Y3PdCd2 (P-3m1)

Y3PdCd2 was modelled from Y3PtZn2 (P-3m1) by replacing Zn by Cd, then replacing Pt by Pd.

Method
Structure relaxed by r2SCAN in the program VASP. Also run on that structure: TM (VASP). Relaxed separately: PBEsol (GPAW) and the machine-learned potential MACE-MPA-0.

Computing times, on virtual CPUs of a shared Intel Xeon server
Method | k-points | One run
r2SCAN (VASP) | 9×9×7 | not given
r2SCAN (GPAW) | 9×9×7 | 3.3 min on 8 CPUs
PBEsol (GPAW) | 9×9×7 | 2.8 min on 2 CPUs
TM (VASP) | 9×9×7 | not given
MACE-MPA-0 | n/a | under 1 s on 1 CPU
PBEsol+DMFT (w2dynamics) | 8×8×6 | not given
One run is the wall time to compute the 6-atom cell from scratch, at fixed geometry with those k-points, plus any analysis of its bands, orbitals and charges, which differs between methods. DMFT's k-points and times are for primitive cells, which can have fewer atoms, and one run covers its bands and all the iterations of its loop.

TM is Tao and Mo's meta-GGA, which comes from an expansion of the density matrix. The density of states is a broadened average over interpolated bands, and can be 20% or more from the value at the Fermi level itself.

Structure
The crystal is trigonal (P-3m1). Its primitive cell in POSCAR format:
Y3PdCd2
1.0
5.1428 0 0
-2.5714 4.4538 0
0 0 6.3825
Cd Y Pd
2 3 1
Direct
0.3333 0.6667 0.8527
0.6667 0.3333 0.1473
0 0 0
0.3333 0.6667 0.3522
0.6667 0.3333 0.6478
0 0 0.5

Properties
Property | r2SCAN | PBEsol | MACE-MPA-0 | TM
Formation energy (eV/atom) | −0.553 | −0.518 | −0.505 | n/a
Volume per atom (Å³) | 24.36 | 23.44 | 24.83 | n/a
Bulk modulus (GPa) | n/a | n/a | 64 | n/a
Density of states at E_F (states/eV per atom) | 0.54 | 0.62 | n/a | 0.63

It has no band gap in r2SCAN. Dynamical mean-field theory (PBEsol+DMFT in w2dynamics; U = 5.1 eV and J = 0.7 eV on Pd d) describes the paramagnet at 600 K. Such results depend on U and J. The paramagnet is a Fermi liquid. It has a mass enhancement of 1.0 and no large unscreened d moment.

Stability
At 0 K, MACE-MPA-0 finds a vibration that is very soft or unstable.